Relaxed structures: MoN2

Superlattices of MoN2 and WN2 were built with (0001) interfaces. Each has n planes of Mo and then n of W, and n was varied. Each stands free: its atoms and lattice relaxed, so the two kinds of layer share one in-plane lattice. The two pure crystals are given unstrained, in the same structure.

MoN2 (P-6m2), relaxed in HSE06 (VASP):
{"group": "P-6m2", "cell": {"a": 2.887, "c": 3.851}, "sites": [["Mo", "1a", 0, 0, 0], ["N", "2h", "1/3", "2/3", 0.3198]]}

MoN2 (P-6m2), relaxed in PBEsol (Quantum ESPRESSO):
{"group": "P-6m2", "cell": {"a": 2.887, "c": 3.876}, "sites": [["Mo", "1a", 0, 0, 0], ["N", "2h", "1/3", "2/3", 0.3203]]}

MoN2 (P-6m2), relaxed in optB86b-vdW (VASP):
{"group": "P-6m2", "cell": {"a": 2.903, "c": 3.894}, "sites": [["Mo", "1a", 0, 0, 0], ["N", "2h", "1/3", "2/3", 0.3202]]}

MoN2 (P-6m2), relaxed in SCAN (VASP):
{"group": "P-6m2", "cell": {"a": 2.904, "c": 3.878}, "sites": [["Mo", "1a", 0, 0, 0], ["N", "2h", "1/3", "2/3", 0.3198]]}

MoWN4 (P-6m2), 1 + 1 superlattice, relaxed in PBEsol (Quantum ESPRESSO):
{"group": "P-6m2", "cell": {"a": 2.892, "c": 7.768}, "sites": [["Mo", "1b", 0, 0, 0.5], ["N", "2h", "1/3", "2/3", 0.1601], ["N", "2h", "1/3", "2/3", 0.3409], ["W", "1a", 0, 0, 0]]}

MoWN4 (P-6m2), 1 + 1 superlattice, relaxed in r2SCAN (VASP):
{"group": "P-6m2", "cell": {"a": 2.913, "c": 7.781}, "sites": [["Mo", "1b", 0, 0, 0.5], ["N", "2h", "1/3", "2/3", 0.1601], ["N", "2h", "1/3", "2/3", 0.3409], ["W", "1a", 0, 0, 0]]}

MoWN4 (P-6m2), 1 + 1 superlattice, relaxed in optB86b-vdW (VASP):
{"group": "P-6m2", "cell": {"a": 2.909, "c": 7.808}, "sites": [["Mo", "1b", 0, 0, 0.5], ["N", "2h", "1/3", "2/3", 0.1603], ["N", "2h", "1/3", "2/3", 0.3411], ["W", "1a", 0, 0, 0]]}

MoWN4 (P-6m2), 1 + 1 superlattice, relaxed in SCAN (VASP):
{"group": "P-6m2", "cell": {"a": 2.905, "c": 7.773}, "sites": [["Mo", "1b", 0, 0, 0.5], ["N", "2h", "1/3", "2/3", 0.1597], ["N", "2h", "1/3", "2/3", 0.341], ["W", "1a", 0, 0, 0]]}

MoWN4 (P-6m2), 2 + 2 superlattice, relaxed in HSE06 (VASP):
{"group": "P-6m2", "cell": {"a": 2.893, "c": 15.452}, "sites": [["Mo", "2g", 0, 0, 0.3755], ["N", "2h", "1/3", "2/3", 0.0455], ["N", "2h", "1/3", "2/3", 0.2057], ["N", "2h", "1/3", "2/3", 0.2961], ["N", "2h", "1/3", "2/3", 0.4551], ["W", "2g", 0, 0, 0.1255]]}

MoWN4 (P-6m2), 2 + 2 superlattice, relaxed in PBEsol (Quantum ESPRESSO):
{"group": "P-6m2", "cell": {"a": 2.892, "c": 15.536}, "sites": [["Mo", "2g", 0, 0, 0.3753], ["N", "2h", "1/3", "2/3", 0.0455], ["N", "2h", "1/3", "2/3", 0.2054], ["N", "2h", "1/3", "2/3", 0.2958], ["N", "2h", "1/3", "2/3", 0.4551], ["W", "2g", 0, 0, 0.1254]]}

MoWN4 (P-6m2), 2 + 2 superlattice, relaxed in r2SCAN (VASP):
{"group": "P-6m2", "cell": {"a": 2.913, "c": 15.562}, "sites": [["Mo", "2g", 0, 0, 0.3754], ["N", "2h", "1/3", "2/3", 0.0455], ["N", "2h", "1/3", "2/3", 0.2054], ["N", "2h", "1/3", "2/3", 0.2958], ["N", "2h", "1/3", "2/3", 0.4552], ["W", "2g", 0, 0, 0.1254]]}

MoWN4 (P-6m2), 2 + 2 superlattice, relaxed in optB86b-vdW (VASP):
{"group": "P-6m2", "cell": {"a": 2.909, "c": 15.616}, "sites": [["Mo", "2g", 0, 0, 0.3754], ["N", "2h", "1/3", "2/3", 0.0455], ["N", "2h", "1/3", "2/3", 0.2056], ["N", "2h", "1/3", "2/3", 0.296], ["N", "2h", "1/3", "2/3", 0.4552], ["W", "2g", 0, 0, 0.1254]]}

WN2 (P-6m2), relaxed in HSE06 (VASP):
{"group": "P-6m2", "cell": {"a": 2.899, "c": 3.875}, "sites": [["N", "2h", "1/3", "2/3", 0.3186], ["W", "1a", 0, 0, 0]]}

WN2 (P-6m2), relaxed in optB86b-vdW (VASP):
{"group": "P-6m2", "cell": {"a": 2.915, "c": 3.915}, "sites": [["N", "2h", "1/3", "2/3", 0.3183], ["W", "1a", 0, 0, 0]]}

WN2 (P-6m2), relaxed in SCAN (VASP):
{"group": "P-6m2", "cell": {"a": 2.907, "c": 3.895}, "sites": [["N", "2h", "1/3", "2/3", 0.3177], ["W", "1a", 0, 0, 0]]}
